Computed properties of Cu3VS4 (I-42m)

Cu3VS4 was built from Cu3VO4 (I-42m) by replacing O by S.

How was it computed?
We optimised the atoms and lattice with plane-wave r2SCAN in VASP, keeping the symmetry. We then ran LDA (Quantum ESPRESSO) on the result. For comparison we relaxed it with PBEsol (GPAW) and the machine-learned potential PET-OMAD-S.

Computing times, on virtual CPUs of a shared Intel Xeon server
Method | k-points | One run
r2SCAN (VASP) | 7×7×7 | not given
r2SCAN (GPAW) | 7×7×7 | 8.6 min on 6 CPUs
PBEsol (GPAW) | 7×7×7 | 2.3 min on 4 CPUs
LDA (Quantum ESPRESSO) | 7×7×7 | not given
mBJ (VASP) | 7×7×7 | not given
PET-OMAD-S | n/a | under 1 s on 1 CPU
One run is the wall time to compute the 8-atom cell from scratch, at fixed geometry with those k-points, plus any analysis of its bands, orbitals and charges, which differs between methods.

The formation energy's elemental references include the S8 molecule.

Where are the atoms?
The crystal is tetragonal (I-42m). Its primitive cell in POSCAR format:
Cu3VS4
1.0
-2.6197 2.6197 5.1643
2.6197 -2.6197 5.1643
2.6197 2.6197 -5.1643
S V Cu
4 1 3
Direct
0.1192 0.6359 0
0.3641 0.3641 0.4832
0.8808 0.8808 0.5168
0.6359 0.1192 0
0 0 0
0.25 0.75 0.5
0.5 0.5 0
0.75 0.25 0.5

V has 4 S at 2.19 Å; Cu has 4 S at 2.27 to 2.29 Å.

What is known of its stability?
At 0 K, PET-OMAD-S finds no imaginary vibration in a supercell of 64 atoms.

What does the calculation predict?
Property | Method and value
Band gap (eV) | r2SCAN gives 0.11, PBEsol gives 0.00, LDA gives 0.00
Formation energy (eV/atom) | r2SCAN gives −0.641, PBEsol gives −0.523
Volume per atom (Å³) | r2SCAN gives 17.72, PBEsol gives 17.38, PET-OMAD-S gives 17.21
Bulk modulus (GPa) | PET-OMAD-S gives 94

What has been measured?
A sample of this composition has been made, with a cell that fits P-43m (quoted by Salas et al., 2014).